BaSrHfNbO6 (Pmmm)

BaSrHfNbO6 was built from BaSrHf2O6 (Cmmm; itself made from SrHfO3 by substitution) by replacing 50% of the Hf by Ti in an ordered pattern, then replacing Ti by Nb.

How was it computed?
We optimised the atoms and lattice with plane-wave PBE in Quantum ESPRESSO, keeping the symmetry. For comparison we relaxed it with the machine-learned potential SevenNet-0.

Computing times, on virtual CPUs of a shared server
Method | k-points | One run
PBE (Quantum ESPRESSO) | 6×6×8 | 3.2 min on 8 CPUs
SevenNet-0 | n/a | under 1 s on 1 CPU
One run is the wall time to compute the 10-atom cell from scratch, at fixed geometry with those k-points, plus any analysis of its bands, orbitals and charges, which differs between methods.

The density of states is a broadened average over interpolated bands, and can be 20% or more from the value at the Fermi level itself.

Where are the atoms?
The crystal is orthorhombic (Pmmm). Its primitive cell in POSCAR format:
BaSrHfNbO6
1.0
4.1415 -4.1415 0
4.1318 4.1318 0
0 0 4.1317
O Sr Ba Nb Hf
6 1 1 1 1
Direct
0.7493 0.2568 0.5
0.2507 0.2568 0.5
0 0.5 0
0.5 0 0
0.7493 0.7432 0.5
0.2507 0.7432 0.5
0.5 0.5 0
0 0 0
0 0.5 0.5
0.5 0 0.5

What does the calculation predict?
Property | Method and value
Formation energy (eV/atom) | PBE gives −3.060, SevenNet-0 gives −3.071
Volume per atom (Å³) | PBE gives 14.14, SevenNet-0 gives 14.26
Bulk modulus (GPa) | SevenNet-0 gives 157
Density of states at E_F (states/eV per atom) | PBE gives 0.28

It has no band gap in PBE, and the states at the Fermi level are mainly Nb d.

What is known of its stability?
At 0 K, SevenNet-0 finds it unstable, with imaginary vibration in a supercell of 80 atoms (down to 57i cm⁻¹).